Relaxed structures: IrCoNiSi6

Films of IrCoNiSi6 with (100) faces were cut to different thicknesses. Each has the bulk's composition, and bare surfaces. Indices refer to the conventional cell of the ordered crystal (Imm2). The in-plane lattice was held at the bulk's, and all atoms relaxed.

The (100) surface of IrCoNiSi6 (Imm2), 3.8 Å film, relaxed in PBEsol:
18
Lattice="5.5271 0 0 0 11.5084 0 0 0 14.9122" pbc="T T F"
Ni 2.764 9.591 6.444
Co 2.764 1.918 6.485
Ir 2.764 5.75 6.461
Si 1.271 7.726 6.533
Si 4.256 7.726 6.533
Si 1.477 0.029 6.623
Si 4.051 0.029 6.623
Si 1.292 3.754 6.566
Si 4.235 3.754 6.566
Si 1.287 5.783 8.289
Si 4.24 5.783 8.289
Si 1.471 9.509 8.346
Si 4.056 9.509 8.346
Si 1.492 1.972 8.379
Si 4.035 1.972 8.379
Co 0 7.673 8.428
Ni 0 3.837 8.468
Ir 0 11.504 8.451

The (100) surface of IrCoNiSi6 (Imm2), 5.7 Å film, relaxed in PBEsol:
27
Lattice="5.5271 0 0 0 11.5084 0 0 0 16.8245" pbc="T T F"
Ir 2.764 5.831 6.523
Si 1.217 7.738 6.461
Si 4.31 7.738 6.461
Ni 2.764 9.515 6.524
Si 1.517 11.487 6.521
Si 4.01 11.487 6.521
Co 2.764 1.91 6.563
Si 1.43 3.78 6.58
Si 4.097 3.78 6.58
Si 1.447 1.953 8.412
Si 4.08 1.953 8.412
Ni 0 3.862 8.412
Si 1.319 5.835 8.412
Si 4.208 5.835 8.412
Co 0 7.694 8.412
Si 1.421 9.482 8.412
Si 4.106 9.482 8.412
Ir 0 11.504 8.412
Si 1.43 3.78 10.245
Si 4.097 3.78 10.245
Co 2.764 1.91 10.261
Ir 2.764 5.831 10.302
Ni 2.764 9.515 10.3
Si 1.517 11.487 10.304
Si 4.01 11.487 10.304
Si 1.217 7.738 10.363
Si 4.31 7.738 10.363

The (100) surface of IrCoNiSi6 (Imm2), 7.6 Å film, relaxed in PBEsol:
36
Lattice="5.5271 0 0 0 11.5084 0 0 0 18.7367" pbc="T T F"
Si 1.541 0.056 6.506
Si 3.986 0.056 6.506
Co 2.764 1.99 6.536
Si 1.24 3.768 6.539
Si 4.287 3.768 6.539
Ir 2.764 5.714 6.519
Si 1.291 7.69 6.499
Si 4.236 7.69 6.499
Ni 2.764 9.566 6.459
Si 1.409 9.493 8.335
Si 4.118 9.493 8.335
Si 1.457 1.988 8.405
Si 4.07 1.988 8.405
Si 1.305 5.778 8.381
Si 4.222 5.778 8.381
Co 0 7.675 8.445
Ir 0 11.501 8.375
Ni 0 3.83 8.541
Ni 2.764 9.585 10.195
Co 2.764 1.921 10.292
Si 1.306 7.742 10.332
Si 4.221 7.742 10.332
Si 1.459 0.024 10.355
Si 4.069 0.024 10.355
Si 1.354 3.739 10.402
Si 4.173 3.739 10.402
Ir 2.764 5.747 10.362
Si 1.472 1.935 12.238
Si 4.055 1.935 12.238
Si 1.223 5.81 12.231
Si 4.304 5.81 12.231
Co 0 7.744 12.2
Si 1.523 9.522 12.198
Si 4.004 9.522 12.198
Ir 0 11.468 12.218
Ni 0 3.812 12.278
